Relaxed structures: TiZn

One point defect at a time was put into TiZn: Ti vacancy; Zn vacancy. The perfect cell has 32 atoms. Its lattice was held, and the atoms relaxed.

A neutral Ti vacancy in TiZn (Pm-3m), 32-atom cell, relaxed in PBE (VASP):
{"group": "Fm-3m", "cell": {"a": 12.58}, "sites": [["Ti", "4a", 0, 0, 0], ["Ti", "8c", 0.25, 0.25, 0.25], ["Ti", "24d", 0, 0.25, 0.25], ["Ti", "24e", 0, 0, 0.2457], ["Zn", "32f", 0.117, 0.117, 0.383], ["Zn", "32f", 0.1262, 0.1262, 0.1262]]}

A neutral Zn vacancy in TiZn (Pm-3m), 32-atom cell, relaxed in PBE (VASP):
{"group": "Fm-3m", "cell": {"a": 12.58}, "sites": [["Ti", "32f", 0.1191, 0.1191, 0.1191], ["Ti", "32f", 0.1265, 0.1265, 0.3735], ["Zn", "4b", 0, 0, 0.5], ["Zn", "8c", 0.25, 0.25, 0.25], ["Zn", "24d", 0, 0.25, 0.25], ["Zn", "24e", 0, 0, 0.2534]]}
